Relaxed structures: Mg2Zn3O5

In Mg2Zn3O5, every Zn atom was replaced by Cu, Cd or Sn. Each began in the structure of Mg2Zn3O5, and the atoms and the lattice relaxed within its symmetry.

Mg2Cu3O5 (R3m), relaxed in PBEsol (VASP):
{"group": "R3m", "cell": {"a": 3.197, "c": 38.612}, "sites": [["Cu", "3a", 0, 0, 0.1998], ["Cu", "3a", 0, 0, 0.4012], ["Cu", "3a", 0, 0, 0.8006], ["Mg", "3a", 0, 0, 0.0015], ["Mg", "3a", 0, 0, 0.5996], ["O", "3a", 0, 0, 0.1486], ["O", "3a", 0, 0, 0.3503], ["O", "3a", 0, 0, 0.5479], ["O", "3a", 0, 0, 0.7507], ["O", "3a", 0, 0, 0.9499]]}

Mg2Cd3O5 (R3m), relaxed in PBEsol (VASP):
{"group": "R3m", "cell": {"a": 3.412, "c": 43.114}, "sites": [["Cd", "3a", 0, 0, 0.2011], ["Cd", "3a", 0, 0, 0.6062], ["Cd", "3a", 0, 0, 0.7963], ["Mg", "3a", 0, 0, 0.0035], ["Mg", "3a", 0, 0, 0.3966], ["O", "3a", 0, 0, 0.0491], ["O", "3a", 0, 0, 0.2516], ["O", "3a", 0, 0, 0.4418], ["O", "3a", 0, 0, 0.6571], ["O", "3a", 0, 0, 0.8467]]}

Mg2Sn3O5 (R3m), unstable to distortion according to a learned potential, relaxed in PBEsol (VASP):
{"group": "R3m", "cell": {"a": 3.281, "c": 48.83}, "sites": [["Mg", "3a", 0, 0, 0.6071], ["Mg", "3a", 0, 0, 0.9933], ["O", "3a", 0, 0, 0.1552], ["O", "3a", 0, 0, 0.3375], ["O", "3a", 0, 0, 0.5656], ["O", "3a", 0, 0, 0.7466], ["O", "3a", 0, 0, 0.9517], ["Sn", "3a", 0, 0, 0.2072], ["Sn", "3a", 0, 0, 0.3884], ["Sn", "3a", 0, 0, 0.7975]]}

Mg2Sn3O5 (R3m), held on the lattice of Mg2Zn3O5, relaxed in PBEsol (VASP):
{"group": "R3m", "cell": {"a": 3.23, "c": 39.415}, "sites": [["Mg", "3a", 0, 0, 0.0042], ["Mg", "3a", 0, 0, 0.6183], ["O", "3a", 0, 0, 0.1689], ["O", "3a", 0, 0, 0.3134], ["O", "3a", 0, 0, 0.5411], ["O", "3a", 0, 0, 0.7526], ["O", "3a", 0, 0, 0.9293], ["Sn", "3a", 0, 0, 0.2245], ["Sn", "3a", 0, 0, 0.3904], ["Sn", "3a", 0, 0, 0.8073]]}
